Relaxed structures: TiCr2Mn

In TiCr2Mn, every Ti atom was replaced by Zr or Ta. Each began in the structure of TiCr2Mn, and the atoms and the lattice relaxed within its symmetry.

TiCr2Mn (F-43m), relaxed in optB88-vdW (VASP):
{"group": "F-43m", "cell": {"a": 5.786}, "sites": [["Cr", "4b", 0, 0, 0.5], ["Cr", "4c", 0.25, 0.25, 0.25], ["Mn", "4d", 0.25, 0.25, 0.75], ["Ti", "4a", 0, 0, 0]]}

TiCr2Mn (F-43m), relaxed in BEEF-vdW (VASP):
{"group": "F-43m", "cell": {"a": 5.816}, "sites": [["Cr", "4b", 0, 0, 0.5], ["Cr", "4c", 0.25, 0.25, 0.25], ["Mn", "4d", 0.25, 0.25, 0.75], ["Ti", "4a", 0, 0, 0]]}

TiCr2Mn (F-43m), relaxed in LAK (VASP):
{"group": "F-43m", "cell": {"a": 5.86}, "sites": [["Cr", "4b", 0, 0, 0.5], ["Cr", "4c", 0.25, 0.25, 0.25], ["Mn", "4d", 0.25, 0.25, 0.75], ["Ti", "4a", 0, 0, 0]]}

TiCr2Mn (F-43m), relaxed in HISS (our DFT code):
{"group": "F-43m", "cell": {"a": 5.733}, "sites": [["Cr", "4b", 0, 0, 0.5], ["Cr", "4c", 0.25, 0.25, 0.25], ["Mn", "4d", 0.25, 0.25, 0.75], ["Ti", "4a", 0, 0, 0]]}

TiCr2Mn (F-43m), relaxed in LDA (SIESTA):
{"group": "F-43m", "cell": {"a": 5.689}, "sites": [["Cr", "4b", 0, 0, 0.5], ["Cr", "4c", 0.25, 0.25, 0.25], ["Mn", "4d", 0.25, 0.25, 0.75], ["Ti", "4a", 0, 0, 0]]}

ZrCr2Mn (F-43m), relaxed in PBEsol (our DFT code):
{"group": "F-43m", "cell": {"a": 5.945}, "sites": [["Cr", "4b", 0, 0, 0.5], ["Cr", "4c", 0.25, 0.25, 0.25], ["Mn", "4d", 0.25, 0.25, 0.75], ["Zr", "4a", 0, 0, 0]]}

ZrCr2Mn (F-43m), relaxed in optB88-vdW (VASP):
{"group": "F-43m", "cell": {"a": 6.003}, "sites": [["Cr", "4b", 0, 0, 0.5], ["Cr", "4c", 0.25, 0.25, 0.25], ["Mn", "4d", 0.25, 0.25, 0.75], ["Zr", "4a", 0, 0, 0]]}

ZrCr2Mn (F-43m), relaxed in BEEF-vdW (VASP):
{"group": "F-43m", "cell": {"a": 6.032}, "sites": [["Cr", "4b", 0, 0, 0.5], ["Cr", "4c", 0.25, 0.25, 0.25], ["Mn", "4d", 0.25, 0.25, 0.75], ["Zr", "4a", 0, 0, 0]]}

ZrCr2Mn (F-43m), relaxed in LAK (VASP):
{"group": "F-43m", "cell": {"a": 6.082}, "sites": [["Cr", "4b", 0, 0, 0.5], ["Cr", "4c", 0.25, 0.25, 0.25], ["Mn", "4d", 0.25, 0.25, 0.75], ["Zr", "4a", 0, 0, 0]]}

ZrCr2Mn (F-43m), relaxed in HSE06 (our DFT code):
{"group": "F-43m", "cell": {"a": 5.955}, "sites": [["Cr", "4b", 0, 0, 0.5], ["Cr", "4c", 0.25, 0.25, 0.25], ["Mn", "4d", 0.25, 0.25, 0.75], ["Zr", "4a", 0, 0, 0]]}

ZrCr2Mn (F-43m), relaxed in HISS (our DFT code):
{"group": "F-43m", "cell": {"a": 5.957}, "sites": [["Cr", "4b", 0, 0, 0.5], ["Cr", "4c", 0.25, 0.25, 0.25], ["Mn", "4d", 0.25, 0.25, 0.75], ["Zr", "4a", 0, 0, 0]]}

TaCr2Mn (F-43m), relaxed in PBEsol (our DFT code):
{"group": "F-43m", "cell": {"a": 5.853}, "sites": [["Cr", "4b", 0, 0, 0.5], ["Cr", "4c", 0.25, 0.25, 0.25], ["Mn", "4d", 0.25, 0.25, 0.75], ["Ta", "4a", 0, 0, 0]]}

TaCr2Mn (F-43m), relaxed in optB88-vdW (VASP):
{"group": "F-43m", "cell": {"a": 5.906}, "sites": [["Cr", "4b", 0, 0, 0.5], ["Cr", "4c", 0.25, 0.25, 0.25], ["Mn", "4d", 0.25, 0.25, 0.75], ["Ta", "4a", 0, 0, 0]]}

TaCr2Mn (F-43m), relaxed in BEEF-vdW (VASP):
{"group": "F-43m", "cell": {"a": 5.93}, "sites": [["Cr", "4b", 0, 0, 0.5], ["Cr", "4c", 0.25, 0.25, 0.25], ["Mn", "4d", 0.25, 0.25, 0.75], ["Ta", "4a", 0, 0, 0]]}

TaCr2Mn (F-43m), relaxed in LAK (VASP):
{"group": "F-43m", "cell": {"a": 5.973}, "sites": [["Cr", "4b", 0, 0, 0.5], ["Cr", "4c", 0.25, 0.25, 0.25], ["Mn", "4d", 0.25, 0.25, 0.75], ["Ta", "4a", 0, 0, 0]]}

TaCr2Mn (F-43m), relaxed in HSE06 (our DFT code):
{"group": "F-43m", "cell": {"a": 5.87}, "sites": [["Cr", "4b", 0, 0, 0.5], ["Cr", "4c", 0.25, 0.25, 0.25], ["Mn", "4d", 0.25, 0.25, 0.75], ["Ta", "4a", 0, 0, 0]]}

TaCr2Mn (F-43m), relaxed in HISS (our DFT code):
{"group": "F-43m", "cell": {"a": 5.863}, "sites": [["Cr", "4b", 0, 0, 0.5], ["Cr", "4c", 0.25, 0.25, 0.25], ["Mn", "4d", 0.25, 0.25, 0.75], ["Ta", "4a", 0, 0, 0]]}

TaCr2Mn (F-43m), relaxed in LDA (SIESTA):
{"group": "F-43m", "cell": {"a": 5.803}, "sites": [["Cr", "4b", 0, 0, 0.5], ["Cr", "4c", 0.25, 0.25, 0.25], ["Mn", "4d", 0.25, 0.25, 0.75], ["Ta", "4a", 0, 0, 0]]}

ZrCr2Mn (F-43m), held on the lattice of TiCr2Mn, spin-polarized, relaxed in r2SCAN (our DFT code) (doubtful):
{"group": "F-43m", "cell": {"a": 5.776}, "sites": [["Cr", "4b", 0, 0, 0.5], ["Cr", "4c", 0.25, 0.25, 0.25], ["Mn", "4d", 0.25, 0.25, 0.75], ["Zr", "4a", 0, 0, 0]]}

ZrCr2Mn (F-43m), held on the lattice of TiCr2Mn, spin-polarized, relaxed in PBEsol (our DFT code):
{"group": "F-43m", "cell": {"a": 5.74}, "sites": [["Cr", "4b", 0, 0, 0.5], ["Cr", "4c", 0.25, 0.25, 0.25], ["Mn", "4d", 0.25, 0.25, 0.75], ["Zr", "4a", 0, 0, 0]]}

ZrCr2Mn (F-43m), held on the lattice of TiCr2Mn, spin-polarized, relaxed in optB88-vdW (VASP):
{"group": "F-43m", "cell": {"a": 5.786}, "sites": [["Cr", "4b", 0, 0, 0.5], ["Cr", "4c", 0.25, 0.25, 0.25], ["Mn", "4d", 0.25, 0.25, 0.75], ["Zr", "4a", 0, 0, 0]]}

ZrCr2Mn (F-43m), held on the lattice of TiCr2Mn, spin-polarized, relaxed in BEEF-vdW (VASP):
{"group": "F-43m", "cell": {"a": 5.816}, "sites": [["Cr", "4b", 0, 0, 0.5], ["Cr", "4c", 0.25, 0.25, 0.25], ["Mn", "4d", 0.25, 0.25, 0.75], ["Zr", "4a", 0, 0, 0]]}

ZrCr2Mn (F-43m), held on the lattice of TiCr2Mn, spin-polarized, relaxed in LAK (VASP) (doubtful):
{"group": "F-43m", "cell": {"a": 5.86}, "sites": [["Cr", "4b", 0, 0, 0.5], ["Cr", "4c", 0.25, 0.25, 0.25], ["Mn", "4d", 0.25, 0.25, 0.75], ["Zr", "4a", 0, 0, 0]]}
